Relaxed structures: Ta6SnGe

One point defect at a time was put into Ta6SnGe: Ge vacancy; Ta-on-Sn antisite; Ta vacancy. The perfect cell has 32 atoms. Its lattice was held, and the atoms relaxed.

A neutral Ge vacancy in Ta6SnGe (Pm-3), 32-atom cell, relaxed in PBEsol (GPAW):
{"group": "Im-3", "cell": {"a": 10.391}, "sites": [["Ge", "6b", 0, 0, 0.5], ["Sn", "8c", 0.25, 0.25, 0.25], ["Ta", "24g", 0, 0.1235, 0.2563], ["Ta", "24g", 0, 0.3754, 0.2472]]}

A neutral Ta-on-Sn antisite in Ta6SnGe (Pm-3), 32-atom cell, relaxed in PBEsol (GPAW):
{"group": "Im-3", "cell": {"a": 10.391}, "sites": [["Ge", "8c", 0.25, 0.25, 0.25], ["Sn", "6b", 0, 0, 0.5], ["Ta", "2a", 0, 0, 0], ["Ta", "24g", 0, 0.2473, 0.1256], ["Ta", "24g", 0, 0.2486, 0.3748]]}

A neutral Ta vacancy in Ta6SnGe (Pm-3), 32-atom cell, relaxed in PBEsol (GPAW):
{"group": "Imm2", "cell": {"a": 10.391, "b": 10.391, "c": 10.391}, "sites": [["Ge", "4c", 0.2446, 0.5, 0.2522], ["Ge", "4c", 0.2485, 0, 0.2502], ["Sn", "4d", 0, 0.2469, 0.5035], ["Sn", "4d", 0, 0.2473, 0.9994], ["Ta", "2a", 0, 0, 0.124], ["Ta", "2a", 0, 0, 0.3826], ["Ta", "2a", 0, 0, 0.8526], ["Ta", "2b", 0, 0.5, 0.1275], ["Ta", "2b", 0, 0.5, 0.3746], ["Ta", "2b", 0, 0.5, 0.6253], ["Ta", "2b", 0, 0.5, 0.8743], ["Ta", "8e", 0.1255, 0.2485, 0.2502], ["Ta", "8e", 0.1282, 0.255, 0.7524], ["Ta", "8e", 0.2464, 0.3756, 0.9975], ["Ta", "8e", 0.25, 0.3764, 0.5004]]}
